Cubic Au3VSe4 from first principles

The starting structure is a calculated one from the Alexandria database (agm002323307).

How was it computed?
Structure relaxed by HSE06 in our DFT code. Relaxed separately: r2SCAN (our DFT code), the machine-learned potential PET-MAD-S 1.6 and r2SCAN+rVV10 (our DFT code).

Computing times, on virtual CPUs of a shared AMD EPYC server
Method | k-points | One run
HSE06 (our DFT code) | 4×4×4 | 66 s on 2 CPUs
r2SCAN (our DFT code) | 4×4×4 | 24 s on 1 CPU
r2SCAN+rVV10 (our DFT code) | 4×4×4 | 24 s on 1 CPU
TASK (GPAW) | 4×4×4 | not given
DSH (our DFT code) | 2×2×2 | 35 s on 1 CPU
PET-MAD-S 1.6 | n/a | under 1 s on 1 CPU
PBEsol+DMFT (w2dynamics) | 6×6×6 | not given
One run is the wall time to compute the 8-atom cell from scratch, at fixed geometry with those k-points, plus any analysis of its bands, orbitals and charges, which differs between methods. One run of DSH (our DFT code) leaves out the run for its permittivity. DMFT's k-points and times are for primitive cells, which can have fewer atoms, and one run covers its bands and all the iterations of its loop.

What does the calculation predict?
Property | HSE06 | r2SCAN | PET-MAD-S 1.6 | r2SCAN+rVV10
Band gap (eV) | 1.25 | 0.67 | n/a | 0.72
Formation energy (eV/atom) | −0.318 | −0.277 | −0.265 | −0.215
Volume per atom (Å³) | 27.78 | 27.19 | 26.48 | 26.35
Bulk modulus (GPa) | n/a | n/a | 28 | n/a
Harmonic-mean electron mass (m_e) | n/a | 1.676 | n/a | 1.759
Harmonic-mean hole mass (m_e) | n/a | 0.40 | n/a | 0.39
Shear modulus (GPa) | n/a | n/a | 12 | n/a

In HSE06 the gap is indirect. PBEsol in our DFT code disagrees on the harmonic-mean electron mass, giving 0.488 m_e. Local-orbital LDA in the program GPAW disagrees on the band gap, giving 0.13 eV. Dynamical mean-field theory (PBEsol+DMFT in w2dynamics; U = 4.9 eV and J = 0.64 eV on V d; a static U of 3 eV on Se p) describes the paramagnet at 600 K. Such results depend on U and J, and a gap is typically 0.6 eV off. The paramagnet is an insulator, whose states are 1% V d just below the gap and 66% just above. It has a gap of about 0.2 eV and no large unscreened d moment.

What is known of its stability?
At 0 K, HSE06 finds no imaginary vibration at the zone centre.

Where are the atoms?
The crystal is cubic (P-43m). Its primitive cell in fractional coordinates:
a, b, c = 6.057, 6.057, 6.057 Å; α, β, γ = 90°, 90°, 90°
V 0.5 0.5 0.5
Se 0.2722 0.2722 0.2722
Se 0.2722 0.7278 0.7278
Se 0.7278 0.7278 0.2722
Se 0.7278 0.2722 0.7278
Au 0 0.5 0.5
Au 0.5 0 0.5
Au 0.5 0.5 0